Relaxed structures: Mg3Si2

One point defect at a time was put into Mg3Si2: Mg vacancy (4-fold site); Mg interstitial; Kr interstitial. The perfect cell has 40 atoms. Its lattice was held, and the atoms relaxed.

A neutral Mg vacancy (4-fold site) in Mg3Si2 (P4/mbm), 40-atom cell, relaxed in r2SCAN:
{"group": "I4/m", "cell": {"a": 9.716, "c": 16.153}, "sites": [["Mg", "2b", 0, 0, 0.5], ["Mg", "4c", 0, 0.5, 0], ["Mg", "4d", 0, 0.5, 0.25], ["Mg", "4e", 0, 0, 0.2579], ["Mg", "16i", 0.071, 0.7572, 0.1224], ["Mg", "16i", 0.0729, 0.748, 0.3767], ["Si", "8h", 0.1285, 0.2469, 0], ["Si", "8h", 0.1323, 0.2496, 0.5], ["Si", "16i", 0.1302, 0.2491, 0.25]]}

A neutral Mg vacancy (4-fold site) in Mg3Si2 (P4/mbm), 40-atom cell, relaxed in PBEsol:
{"group": "I4/m", "cell": {"a": 9.7, "c": 16.083}, "sites": [["Mg", "2b", 0, 0, 0.5], ["Mg", "4c", 0, 0.5, 0], ["Mg", "4d", 0, 0.5, 0.25], ["Mg", "4e", 0, 0, 0.2579], ["Mg", "16i", 0.0717, 0.7589, 0.1231], ["Mg", "16i", 0.0746, 0.7474, 0.377], ["Si", "8h", 0.1268, 0.245, 0], ["Si", "8h", 0.1318, 0.2498, 0.5], ["Si", "16i", 0.1294, 0.2496, 0.2509]]}

A neutral Mg interstitial in Mg3Si2 (P4/mbm), 40-atom cell, relaxed in r2SCAN:
41
Lattice="-6.8705 6.8705 0 6.8705 6.8705 0 0 -6.8705 -8.0767" pbc="T T T"
Si -0.818 -2.663 -8.07
Si -4.219 -0.838 -8.07
Si 4.228 0.806 -8.071
Si 0.827 2.631 -8.071
Mg 0.005 -0.016 -8.017
Mg 3.44 3.419 -8.034
Mg 0.005 6.855 -8.018
Mg -3.43 3.419 -7.33
Mg -2.148 -1.12 -6.102
Mg 2.157 1.088 -6.102
Mg 5.771 2.137 -6.103
Mg 1.109 4.702 -6.103
Mg 1.109 -2.168 -6.012
Mg -4.713 1.088 -6.013
Mg -1.099 2.137 -6.012
Mg -2.148 5.751 -6.013
Mg 3.44 3.419 -4.785
Mg 0.005 -0.016 -4.097
Mg -3.43 3.419 -4.081
Mg 0.005 6.855 -4.098
Si -2.642 0.806 -4.045
Si 4.223 0.906 -3.987
Si -6.043 2.631 -4.045
Si 0.928 2.637 -3.986
Si -0.818 4.208 -4.045
Si 5.953 4.202 -3.987
Si 2.657 5.932 -3.987
Si -4.219 6.032 -4.045
Mg 2.002 0.92 -2.019
Mg -1.203 2.201 -2.019
Mg 3.438 3.42 -2.019
Mg -5.658 4.637 -2.019
Mg 0.94 4.859 -2.019
Mg -2.212 5.647 -2.019
Mg 4.878 5.918 -2.019
Mg 2.222 8.062 -2.019
Mg -0.932 8.852 -2.019
Si 0.928 2.637 -0.052
Si 2.657 5.932 -0.052
Si -2.648 7.777 -0.051
Si -0.918 11.073 -0.051

A neutral Mg interstitial in Mg3Si2 (P4/mbm), 40-atom cell, relaxed in PBEsol:
41
Lattice="-6.8586 6.8586 0 6.8586 6.8586 0 0 -6.8586 -8.0413" pbc="T T T"
Si -0.825 -2.657 -8.03
Si -4.213 -0.845 -8.03
Mg 0.004 -0.015 -7.988
Si 4.223 0.813 -8.03
Si 0.834 2.625 -8.031
Mg 3.434 3.413 -8.017
Mg 0.005 6.843 -7.988
Mg -3.424 3.413 -7.263
Mg -2.146 -1.098 -6.077
Mg 2.155 1.067 -6.078
Mg 5.781 2.134 -6.078
Mg 1.088 4.692 -6.077
Mg 1.088 -2.166 -5.984
Mg -4.703 1.067 -5.984
Mg -1.077 2.134 -5.984
Mg -2.146 5.761 -5.984
Mg 3.435 3.413 -4.799
Mg 0.005 -0.016 -4.074
Mg 0.004 6.843 -4.074
Si -2.636 0.813 -4.031
Si 4.218 0.922 -3.963
Si -6.025 2.625 -4.031
Si 0.944 2.63 -3.962
Mg -3.425 3.413 -4.045
Si -0.825 4.202 -4.032
Si 5.925 4.198 -3.964
Si 2.65 5.904 -3.963
Si -4.213 6.013 -4.032
Mg 2.012 0.909 -2.01
Mg -1.19 2.201 -2.01
Mg 3.43 3.415 -2.01
Mg -5.659 4.626 -2.01
Mg 0.929 4.838 -2.01
Mg -2.213 5.648 -2.01
Mg 4.857 5.916 -2.01
Mg 2.221 8.038 -2.01
Mg -0.924 8.851 -2.01
Si 0.944 2.63 -0.059
Si 2.65 5.904 -0.058
Si -2.641 7.781 -0.058
Si -0.933 11.056 -0.057

A neutral Kr interstitial in Mg3Si2 (P4/mbm), 40-atom cell, relaxed in r2SCAN:
41
Lattice="-6.8705 6.8705 0 6.8705 6.8705 0 0 -6.8705 -8.0767" pbc="T T T"
Si 0.831 -4.27 -8.03
Si 2.622 -0.843 -8.031
Mg 0.005 -0.016 -7.972
Si -2.612 0.811 -8.03
Mg 3.44 3.42 -8.041
Si -0.822 4.238 -8.03
Mg 0.004 6.855 -7.972
Mg -3.431 3.42 -7.399
Mg -2.16 -1.14 -6.096
Mg 2.17 1.109 -6.096
Mg 5.751 2.149 -6.096
Mg 1.129 4.69 -6.096
Mg 1.129 -2.181 -6.019
Mg -4.701 1.109 -6.019
Mg -1.12 2.149 -6.019
Mg -2.16 5.73 -6.019
Mg 3.44 3.42 -4.716
Si -0.822 -2.632 -4.085
Mg 0.004 -0.016 -4.143
Si 4.259 0.811 -4.085
Si 0.831 2.601 -4.085
Mg -3.431 3.42 -4.074
Si 2.622 6.028 -4.084
Mg 0.005 6.855 -4.143
Si -2.619 0.825 -4.036
Si -6.025 2.608 -4.035
Si -0.836 4.231 -4.035
Si -4.242 6.014 -4.035
Mg 1.935 0.914 -2.019
Mg -1.171 2.22 -2.019
Kr 3.44 3.417 -2.019
Mg -5.691 4.619 -2.019
Mg 0.935 4.924 -2.019
Mg -2.231 5.68 -2.019
Mg 4.943 5.924 -2.019
Mg 2.241 8.03 -2.019
Mg -0.925 8.785 -2.019
Si -0.836 4.231 -0.003
Si -4.242 6.014 -0.003
Si 4.252 7.696 -0.003
Si 0.845 9.478 -0.003

A neutral Kr interstitial in Mg3Si2 (P4/mbm), 40-atom cell, relaxed in PBEsol:
41
Lattice="-6.8586 6.8586 0 6.8586 6.8586 0 0 -6.8586 -8.0413" pbc="T T T"
Si 0.846 -4.26 -8.006
Si -0.846 -2.631 -8.035
Si -4.238 -0.866 -8.035
Si 2.619 -0.858 -8.007
Mg 0.005 -0.016 -7.963
Si -2.609 0.826 -8.006
Si 4.248 0.835 -8.035
Si 0.855 2.6 -8.035
Mg 3.434 3.414 -8.013
Si -0.837 4.229 -8.006
Mg 0.005 6.843 -7.962
Mg -3.425 3.414 -7.34
Mg -2.154 -1.117 -6.066
Mg 2.163 1.086 -6.066
Mg 5.762 2.143 -6.066
Mg 1.106 4.684 -6.066
Mg 1.106 -2.174 -5.996
Mg -4.695 1.086 -5.996
Mg -1.097 2.143 -5.996
Mg -2.154 5.741 -5.996
Mg 3.434 3.414 -4.722
Mg 0.005 -0.016 -4.099
Si 4.249 0.826 -4.056
Si 0.846 2.598 -4.056
Si 6.021 4.229 -4.055
Si 2.619 6.001 -4.055
Mg 0.005 6.843 -4.099
Si -2.611 0.835 -4.027
Si -6.004 2.6 -4.027
Mg -3.425 3.414 -4.049
Si -0.846 4.227 -4.027
Si -4.238 5.993 -4.026
Mg 1.974 0.918 -2.01
Mg -1.168 2.221 -2.01
Kr 3.434 3.413 -2.01
Mg -5.681 4.606 -2.01
Mg 0.939 4.873 -2.01
Mg -2.232 5.67 -2.01
Mg 4.893 5.909 -2.01
Mg 2.242 8.015 -2.01
Mg -0.929 8.812 -2.01
